Trigonal PbBPO5 from first principles

This crystal was built from BaBPO5 (P3221) by replacing Ba by Pb.

How was it computed?
We optimised the atoms and lattice with plane-wave r2SCAN in VASP, keeping the symmetry. We then ran the hybrid HSE06 (VASP) on the result.

Computing times, on virtual CPUs of a shared Intel Xeon server
Method | k-points | One run
r2SCAN (VASP) | 4×4×3 | 3.5 min on 2 CPUs
mBEEF (VASP) | 4×4×3 | 2.2 min on 4 CPUs
LC-ωPBE (VASP) | 2×2×2 | 4.1 min on 6 CPUs
HSE06 (VASP) | 2×2×2 | 4.3 min on 6 CPUs
HSE06+BSE (VASP) | 3×3×3 | 16 min on 16 CPUs
One run is the wall time to compute the 24-atom cell from scratch, at fixed geometry with those k-points, plus any analysis of its bands, orbitals and charges, which differs between methods. The time of a method with +BSE in its name includes its semilocal bands and screening, but not the run whose gap it borrows.

Spin-orbit coupling is left out of the properties listed below, though the crystal holds Pb. The formation energy's elemental references include orthorhombic P. Optical values are for the mean permittivity over polarisations, from direct transitions, broadened by 0.1 eV or more, and lack excitons, local fields and phonons. They have a k-mesh of their own (6×6×4), which can leave them a few per cent off. For HSE06 they come from the transitions of r2SCAN, all moved by the difference between the direct gaps, which can jump by a few tenths of an eV where that gap changes its k-point or its bands. The onset of absorption is not the band gap. In tests on known crystals, it was typically 23% too low in PBEsol and 8% too low in r2SCAN, but 9% too high with the hybrid HSE06.

What does the calculation predict?
Method | Band gap (eV) | Formation energy (eV/atom) | Volume per atom (Å³) | Onset of strong absorption (10 per μm), in eV
r2SCAN | 5.04 | −2.332 | 11.89 | 5.51
HSE06 | 6.10 | n/a | n/a | 6.43

In r2SCAN the gap is indirect; the valence edge is mainly O p; the conduction edge is mainly Pb p. LC-ωPBE typically makes a semiconductor's gap 4.5 eV too wide. The hybrid LC-ωPBE in the program VASP disagrees on the band gap, giving 11.40 eV. TASK in the program GPAW has no result, as it didn't converge within the allowed steps. Excitons were added by the Bethe-Salpeter equation (HSE06+BSE, in VASP), on PBEsol bands moved rigidly to the gap of HSE06. In tests, such excitons' binding energies lay up to 35% above those of published calculations. The ions are held still. In a polar crystal their screening weakens the real binding, at times severalfold if it is well under 1 eV. The equation's k-mesh and limited bands can put its refractive index 5% off, or 10% near the absorption edge. HSE06's gap is often 1 to 3 eV too narrow in a wide-gap crystal, and about 1 eV in a thin film, which puts the excitons too low by as much, and an index up to 15% too high. In HSE06+BSE, the lowest direct exciton's binding energy is 0.80 eV, the lowest bright exciton's energy is 5.51 eV, the onset of strong absorption is 5.41 eV and the mean refractive index at 589 nm is 1.99. The binding energy counts from the smallest direct gap, and that exciton is bright.

What has been measured?
The measured lattice constant a is 6.91 Å (quoted by Baykal et al., 2000), while r2SCAN gives 6.921 Å. The measured lattice constant c is 6.871 Å (quoted by Baykal et al., 2000), while r2SCAN gives 6.881 Å. The measured volume per atom is 11.84 Å³ (quoted by Baykal et al., 2000), while r2SCAN gives 11.89 Å³.

What is known of its stability?
At 0 K, the machine-learned potential MACE-MPA-0 finds it unstable, with imaginary vibration at the zone centre (down to 38i cm⁻¹).

Where are the atoms?
{"space_group": "P3221 (No. 154)", "abc_angstrom": [6.921, 6.921, 6.881], "angles": [90, 90, 120], "sites": [["B", "3a", 0, 0.0982, 0.3333], ["O", "3b", 0.0439, 0, 0.1667], ["O", "6c", 0.186, 0.3335, 0.3736], ["O", "6c", 0.5551, 0.1377, 0.0234], ["P", "3b", 0.5986, 0, 0.1667], ["Pb", "3a", 0.3904, 0.3904, 0]]}